Relaxed structures: HfTiSn2S8

In HfTiSn2S8, one Sn atom in 6 (site 1 of 2) was replaced by Ga or In. All runs used one cell of 36 atoms, in which the atoms and the lattice relaxed.

HfTiSn2S8 (P3m1), relaxed in PBE+D3(BJ) (VASP):
{"group": "P3m1", "cell": {"a": 3.582, "c": 22.918}, "sites": [["Hf", "1a", 0, 0, 0.7555], ["S", "1b", "1/3", "2/3", 0.0572], ["S", "1b", "1/3", "2/3", 0.31], ["S", "1b", "1/3", "2/3", 0.5671], ["S", "1b", "1/3", "2/3", 0.8193], ["S", "1c", "2/3", "1/3", 0.1784], ["S", "1c", "2/3", "1/3", 0.4356], ["S", "1c", "2/3", "1/3", 0.6917], ["S", "1c", "2/3", "1/3", 0.9407], ["Sn", "1a", 0, 0, 0.2442], ["Sn", "1a", 0, 0, 0.5013], ["Ti", "1a", 0, 0, 0.9989]]}

Ga substituting for Sn (site 1 of 2) in HfTiSn2S8 (P3m1), 1 in 6, spin-polarized, relaxed in PBE+D3(BJ) (VASP):
{"group": "P31m", "cell": {"a": 6.183, "c": 22.462}, "sites": [["Ga", "1a", 0, 0, 0.2413], ["Hf", "1a", 0, 0, 0.7568], ["Hf", "2b", "1/3", "2/3", 0.7568], ["S", "3c", 0, 0.3217, 0.3061], ["S", "3c", 0, 0.3332, 0.5656], ["S", "3c", 0, 0.3333, 0.8224], ["S", "3c", 0, 0.3336, 0.0631], ["S", "3c", 0, 0.6664, 0.4309], ["S", "3c", 0, 0.6667, 0.6918], ["S", "3c", 0, 0.6668, 0.9442], ["S", "3c", 0, 0.6776, 0.1762], ["Sn", "1a", 0, 0, 0.4979], ["Sn", "2b", "1/3", "2/3", 0.2415], ["Sn", "2b", "1/3", "2/3", 0.498], ["Ti", "1a", 0, 0, 0.0034], ["Ti", "2b", "1/3", "2/3", 0.0035]]}

In substituting for Sn (site 1 of 2) in HfTiSn2S8 (P3m1), 1 in 6, relaxed in PBE+D3(BJ) (VASP):
{"group": "P31m", "cell": {"a": 6.211, "c": 22.644}, "sites": [["Hf", "1a", 0, 0, 0.7568], ["Hf", "2b", "1/3", "2/3", 0.7569], ["In", "1a", 0, 0, 0.242], ["S", "3c", 0, 0.3333, 0.8216], ["S", "3c", 0, 0.3338, 0.5671], ["S", "3c", 0, 0.3341, 0.0601], ["S", "3c", 0, 0.341, 0.3082], ["S", "3c", 0, 0.6618, 0.1739], ["S", "3c", 0, 0.6667, 0.6926], ["S", "3c", 0, 0.6673, 0.9428], ["S", "3c", 0, 0.6673, 0.434], ["Sn", "1a", 0, 0, 0.5005], ["Sn", "2b", "1/3", "2/3", 0.2409], ["Sn", "2b", "1/3", "2/3", 0.5002], ["Ti", "1a", 0, 0, 0.0019], ["Ti", "2b", "1/3", "2/3", 0.001]]}
